Relaxed structures: Ge5SiN8

One point defect at a time was put into Ge5SiN8: N vacancy (next to 3 Ge and 1 Si); N vacancy (next to 4 Ge); Ge vacancy (4-fold site). The perfect cell has 28 atoms. Its lattice was held, and the atoms relaxed.

A neutral N vacancy (next to 3 Ge and 1 Si) in Ge5SiN8 (F-43m), 28-atom cell, relaxed in PBEsol (Quantum ESPRESSO):
27
Lattice="-2.8826 2.8826 -4.0766 -2.8826 2.8826 4.0766 5.7651 5.7651 0" pbc="T T T"
Ge -1.438 2.889 -3.059
N 0.009 4.263 -2.967
N -1.348 2.888 -1.081
N 1.351 2.921 -1.068
N 1.362 8.607 -1.101
Ge 0.006 1.445 -1.016
Ge -0.053 4.336 -0.973
N -1.447 5.773 -0.975
Ge -0.025 7.185 -0.998
Ge 2.881 8.643 -0.002
N 0 1.404 0.992
N -0.03 4.356 1.028
Ge 4.332 5.744 0.999
Ge -1.454 5.788 1.044
Ge 1.403 5.757 1.022
N 2.88 7.088 1.046
N 0.001 7.172 0.994
N 0.038 10.14 0.952
N -2.879 4.423 1.087
N 2.886 4.402 1.072
Si -0.018 2.872 2.044
Si 0.045 8.669 2.022
N 1.544 5.757 2.979
Ge 2.9 7.198 3.039
N -1.477 2.882 3.082
N 1.534 8.645 3.067
Ge 0.01 5.763 4.068

A neutral N vacancy (next to 4 Ge) in Ge5SiN8 (F-43m), 28-atom cell, relaxed in PBEsol (Quantum ESPRESSO):
27
Lattice="-2.8826 2.8826 -4.0766 -2.8826 2.8826 4.0766 5.7651 5.7651 0" pbc="T T T"
Ge 0.017 5.64 -3.977
N -2.851 4.296 -3.085
N 2.884 7.246 -3.085
Ge -1.471 2.815 -3.031
Si -2.877 5.768 -2.037
Si 2.873 5.757 -2.039
N -1.348 2.891 -1.084
N 1.35 2.908 -1.102
N 1.354 8.665 -1.093
Ge 0.023 1.45 -1.009
Ge 0.015 4.301 -0.986
N -4.341 5.787 -0.977
N -1.405 5.771 -0.998
N 1.382 5.771 -1.019
N 4.371 5.784 -0.999
Ge -0.015 7.228 -1.045
Ge 2.871 8.653 -0.012
N -0.007 4.367 0.984
Ge -1.422 5.738 1.046
Ge 1.446 5.771 1.018
Ge 4.307 5.763 1.007
N -0.027 7.18 0.973
N -2.878 4.421 1.08
N 2.881 4.444 1.066
N 2.883 7.134 1.071
N 1.534 5.791 2.971
Ge 2.865 7.205 3.047

A neutral Ge vacancy (4-fold site) in Ge5SiN8 (F-43m), 28-atom cell, relaxed in PBEsol (Quantum ESPRESSO):
{"group": "P-4m2", "cell": {"a": 5.765, "c": 8.153}, "sites": [["Ge", "1b", 0.5, 0.5, 0], ["Ge", "4j", 0, 0.2548, 0.8765], ["Ge", "4k", 0.2617, 0.5, 0.6295], ["N", "4j", 0, 0.2404, 0.1268], ["N", "4j", 0, 0.3012, 0.6419], ["N", "4k", 0.2384, 0.5, 0.8736], ["N", "4k", 0.2585, 0.5, 0.3786], ["Si", "2g", 0, 0.5, 0.255]]}
